Relaxed structures: MgHfNb2

In MgHfNb2 at 8 GPa, every Nb atom was replaced by Sc, Ti or Ta. Each began in the structure of MgHfNb2, and the atoms and the lattice relaxed at 8 GPa within its symmetry.

MgHfNb2 (Pmm2), at 8 GPa, relaxed in PBEsol (VASP) (doubtful: the k-mesh, or the interpolation on it, may be too coarse):
{"group": "Pmm2", "cell": {"a": 2.782, "b": 4.882, "c": 5.282}, "sites": [["Hf", "1b", 0, 0.5, 0.6747], ["Mg", "1d", 0.5, 0.5, 0.1772], ["Nb", "1a", 0, 0, 0.9883], ["Nb", "1c", 0.5, 0, 0.493]]}

MgHfSc2 (Pmm2), at 8 GPa, relaxed in PBEsol (VASP):
{"group": "Pmm2", "cell": {"a": 3.016, "b": 4.86, "c": 5.496}, "sites": [["Hf", "1b", 0, 0.5, 0.6633], ["Mg", "1d", 0.5, 0.5, 0.176], ["Sc", "1a", 0, 0, 0.9905], ["Sc", "1c", 0.5, 0, 0.5035]]}

MgHfTa2 (Pmm2), at 8 GPa, relaxed in PBEsol (VASP):
{"group": "Pmm2", "cell": {"a": 2.922, "b": 4.873, "c": 5.074}, "sites": [["Hf", "1b", 0, 0.5, 0.6571], ["Mg", "1d", 0.5, 0.5, 0.1613], ["Ta", "1a", 0, 0, 0.0066], ["Ta", "1c", 0.5, 0, 0.5083]]}
